Crystal record: SnGe3Te4 (Pmmm)

The starting structure is that of GeTe (Fm-3m), with 1/4 of the Ge replaced by Sn in one ordered arrangement.

Structure relaxed by r2SCAN in the program VASP. Also run on that structure: the hybrid B3LYP (PySCF). Relaxed separately: PBEsol (VASP) and the machine-learned potential MACE-MPA-0.

Computing times, on virtual CPUs of a shared Intel Xeon server
Method | k-points | One run
r2SCAN (VASP) | 6×4×3 | not given
r2SCAN (GPAW) | 6×4×3 | 2.8 min on 4 CPUs
PBEsol (VASP) | 6×4×3 | not given
mBJ (VASP) | 6×4×3 | not given
B3LYP (PySCF) | 3×2×2 | not given
MACE-MPA-0 | n/a | under 1 s on 1 CPU
One run is the wall time to compute the 8-atom cell from scratch, at fixed geometry with those k-points, plus any analysis of its bands, orbitals and charges, which differs between methods.

A machine-learned potential finds that this structure, once disturbed, distorts and gains at least 23 meV per atom. Spin-orbit coupling is left out of the properties listed below, though the crystal holds Te. A review of the runs doubts the band gap from B3LYP, as the k-points may have missed a band edge, or a crossing of bands. A review of the runs doubts the band gap from B3LYP, as the k-mesh, or the interpolation on it, may be too coarse.

data_SnGe3Te4
_symmetry_space_group_name_H-M 'Pmmm'
_symmetry_Int_Tables_number 47
_cell_length_a 4.287
_cell_length_b 6.085
_cell_length_c 8.601
_cell_angle_alpha 90
_cell_angle_beta 90
_cell_angle_gamma 90
loop_
_atom_site_label
_atom_site_fract_x
_atom_site_fract_y
_atom_site_fract_z
Ge1 0 0 0
Ge2 0.5 0.5 0.2467
Sn1 0 0 0.5
Te1 0 0.5 0.5
Te2 0.5 0 0.2379
Te3 0 0.5 0

Sn has 6 Te at 3.04 to 3.11 Å; Ge has 6 Te at 2.96 to 3.06 Å.

The polar vibrations of monochalcogenides of Ge, Sn or Pb are sensitive to the pseudopotential, the basis and, with a narrow gap or none, the k-mesh. Under one functional, two programs can differ on them by tens of cm⁻¹, and even on whether the cell is stable, so a difference between methods needn't come from the functional. At 0 K, PBEsol finds it unstable, with imaginary vibration at the zone centre (down to 74i cm⁻¹).

Method | Band gap (eV) | Formation energy (eV/atom) | Volume per atom (Å³) | Highest TO phonon at Γ (cm⁻¹)
r2SCAN | 0.00 | −0.048 | 28.04 | n/a
B3LYP | 0.42 | n/a | n/a | n/a
PBEsol | 0.00 | −0.121 | 27.11 | 137
MACE-MPA-0 | n/a | −0.143 | 28.46 | 142

It has no band gap in r2SCAN.